Relaxed structures: SnGeSi2O8

In SnGeSi2O8, one Ge atom in 4 was replaced by In, Sb or Bi. All runs used one cell of 48 atoms, in which the atoms and the lattice relaxed.

SnGeSi2O8 (Cmmm), relaxed in PBEsol (VASP):
{"group": "Cmmm", "cell": {"a": 6.146, "b": 6.3, "c": 5.754}, "sites": [["Ge", "2d", 0, 0, 0.5], ["O", "4i", 0, 0.3247, 0], ["O", "4j", 0, 0.313, 0.5], ["O", "8o", 0.2104, 0, 0.266], ["Si", "4l", 0, 0.5, 0.2569], ["Sn", "2a", 0, 0, 0]]}

In substituting for Ge in SnGeSi2O8 (Cmmm), 1 in 4, relaxed in PBEsol (VASP):
{"group": "Fmmm", "cell": {"a": 11.582, "b": 12.398, "c": 12.734}, "sites": [["Ge", "4a", 0, 0, 0], ["Ge", "8c", 0, 0.25, 0.25], ["In", "4b", 0, 0, 0.5], ["O", "8i", 0, 0, 0.1502], ["O", "8i", 0, 0, 0.3305], ["O", "16j", 0.25, 0.25, 0.0888], ["O", "16m", 0, 0.2488, 0.4071], ["O", "16n", 0.2499, 0, 0.3372], ["O", "16o", 0.1166, 0.1058, 0], ["O", "16o", 0.129, 0.1127, 0.5], ["O", "32p", 0.1171, 0.1452, 0.2471], ["Si", "16n", 0.1213, 0, 0.2459], ["Si", "16o", 0.1238, 0.2493, 0], ["Sn", "8f", 0.25, 0.25, 0.25], ["Sn", "8g", 0.2486, 0, 0]]}

Sb substituting for Ge in SnGeSi2O8 (Cmmm), 1 in 4, relaxed in PBEsol (VASP):
{"group": "Fmmm", "cell": {"a": 11.617, "b": 12.419, "c": 12.705}, "sites": [["Ge", "4a", 0, 0, 0], ["Ge", "8c", 0, 0.25, 0.25], ["O", "8i", 0, 0, 0.1523], ["O", "8i", 0, 0, 0.3343], ["O", "16j", 0.25, 0.25, 0.0883], ["O", "16m", 0, 0.2485, 0.4073], ["O", "16n", 0.25, 0, 0.3376], ["O", "16o", 0.1162, 0.1053, 0], ["O", "16o", 0.1272, 0.1109, 0.5], ["O", "32p", 0.1172, 0.1448, 0.2481], ["Sb", "4b", 0, 0, 0.5], ["Si", "16n", 0.1224, 0, 0.2454], ["Si", "16o", 0.1231, 0.2474, 0], ["Sn", "8f", 0.25, 0.25, 0.25], ["Sn", "8g", 0.2463, 0, 0]]}

Bi substituting for Ge in SnGeSi2O8 (Cmmm), 1 in 4, spin-polarized, relaxed in PBEsol (VASP):
{"group": "Fmmm", "cell": {"a": 11.655, "b": 12.444, "c": 12.757}, "sites": [["Bi", "4b", 0, 0, 0.5], ["Ge", "4a", 0, 0, 0], ["Ge", "8c", 0, 0.25, 0.25], ["O", "8i", 0, 0, 0.1493], ["O", "8i", 0, 0, 0.3275], ["O", "16j", 0.25, 0.25, 0.0888], ["O", "16m", 0, 0.2469, 0.4077], ["O", "16n", 0.2497, 0, 0.1624], ["O", "16o", 0.1156, 0.1056, 0], ["O", "16o", 0.1343, 0.1139, 0.5], ["O", "32p", 0.1173, 0.1451, 0.2466], ["Si", "16n", 0.1221, 0, 0.2432], ["Si", "16o", 0.1238, 0.2472, 0], ["Sn", "8f", 0.25, 0.25, 0.25], ["Sn", "8g", 0.2447, 0, 0]]}
